Monoclinic In2Ga3As2Sb3 from first principles

This crystal was built from In2Al3As2Sb3 (Cm; itself made from AlSb by substitution) by replacing Al by Ga.

Method
The geometry is from PBEsol (VASP, 520 eV cutoff) under symmetry constraints. Values from the machine-learned potential PET-OMat-S follow a separate relaxation.

Computing times, on virtual CPUs of a shared server
Method | k-points | One run
PBEsol (VASP) | 8×8×8 | 4.6 min on 8 CPUs
r2SCAN (VASP) | 8×8×8 | 6.2 min on 16 CPUs
PET-OMat-S | n/a | under 1 s on 1 CPU
One run is the wall time to compute the 10-atom cell from scratch, at fixed geometry with those k-points, plus any analysis of its bands, orbitals and charges, which differs between methods.

Structure
data_In2Ga3As2Sb3
_symmetry_space_group_name_H-M 'Cm'
_symmetry_Int_Tables_number 8
_cell_length_a 14.205
_cell_length_b 4.307
_cell_length_c 10.6
_cell_angle_alpha 90
_cell_angle_beta 119.23
_cell_angle_gamma 90
loop_
_atom_site_label
_atom_site_fract_x
_atom_site_fract_y
_atom_site_fract_z
Ga1 0.9812 0 0.9728
Ga2 0.1982 0 0.8125
Ga3 0.4175 0 0.6254
As1 0.7938 0 0.9344
As2 0.0057 0 0.7556
In1 0.6073 0 0.4006
In2 0.7975 0 0.1857
Sb1 0.5814 0 0.1216
Sb2 0.2168 0 0.5754
Sb3 0.4006 0 0.3657

Properties
Property | Method and value
Formation energy (eV/atom) | PBEsol gives −0.129, PET-OMat-S gives −0.157
Volume per atom (Å³) | PBEsol gives 28.30, PET-OMat-S gives 29.79
Bulk modulus (GPa) | PET-OMat-S gives 44

It has no band gap in PBEsol.

Stability
At 0 K, PET-OMat-S finds no imaginary vibration in a supercell of 80 atoms.